Crystal record: BaLaMnO4 (I4mm)

BaLaMnO4 was modelled from BaLaFeO4 (I4mm) by replacing Fe by Mn.

We optimised the atoms and lattice with plane-wave r2SCAN in VASP, keeping the symmetry. For comparison we relaxed it with PBEsol (VASP) and the machine-learned potential PET-OMat-S.

Computing times, on virtual CPUs of a shared Intel Xeon server
Method | k-points | One run
r2SCAN (VASP) | 10×10×10 | not given
r2SCAN (GPAW) | 10×10×10 | 23 min on 8 CPUs
PBEsol (VASP) | 10×10×10 | not given
MS-PBEl (VASP) | 10×10×10 | not given
SCAN (VASP) | 10×10×10 | not given
HSE06 (VASP) | 6×6×6 | not given
PET-OMat-S | n/a | under 1 s on 1 CPU
PBEsol+DMFT (w2dynamics) | 10×10×10 | not given
One run is the wall time to compute the 7-atom cell from scratch, at fixed geometry with those k-points, plus any analysis of its bands, orbitals and charges, which differs between methods. DMFT's k-points and times are for primitive cells, which can have fewer atoms, and one run covers its bands and all the iterations of its loop.

The formation energy's elemental references include antiferromagnetic fcc Mn. The density of states is a broadened average over interpolated bands, and can be 20% or more from the value at the Fermi level itself. Bulk BaLaMnO4 was computed with parallel spins. At its relaxed geometry under PBEsol, the lower of two antiparallel starts ends within 15 meV per magnetic atom, so the true order is left open.

data_BaLaMnO4
_symmetry_space_group_name_H-M 'I4mm'
_symmetry_Int_Tables_number 107
_cell_length_a 3.917
_cell_length_b 3.917
_cell_length_c 13.081
_cell_angle_alpha 90
_cell_angle_beta 90
_cell_angle_gamma 90
loop_
_atom_site_label
_atom_site_fract_x
_atom_site_fract_y
_atom_site_fract_z
O1 0 0 0.5339
O2 0 0 0.1952
O3 0 0.5 0.3445
Mn1 0 0 0.3514
Ba1 0 0 0.9993
La1 0 0 0.7145

Property | Method and value
Formation energy (eV/atom) | r2SCAN gives −3.007, PBEsol gives −2.731
Spin moment per atom (μB) | r2SCAN gives 0.57, PBEsol gives 0.55
Volume per atom (Å³) | r2SCAN gives 14.34, PBEsol gives 13.89, PET-OMat-S gives 14.97
Bulk modulus (GPa) | PET-OMat-S gives 97
Density of states at E_F (states/eV per atom) | r2SCAN gives 0.14, PBEsol gives 0.17

It has no band gap in r2SCAN, and the states at the Fermi level are mainly Mn d and O p. Dynamical mean-field theory (PBEsol+DMFT in w2dynamics; U = 6.8 eV and J = 0.76 eV on Mn d; a static U of 8 eV on O p; no 4f states) describes the paramagnet at 600 K. Such results depend on U and J, and some true Mott insulators stay metals. The paramagnet is a bad metal, in which d electrons of Mn scatter too strongly to form quasiparticles, so it has no mass enhancement. It has unscreened d moments of up to 3.9 μB.

A sample of this composition has been made, with a cell that fits I4/mmm (Bieringer et al., 2002).

At 0 K, PET-OMat-S finds it unstable, with imaginary vibration in a supercell of 28 atoms (down to 97i cm⁻¹).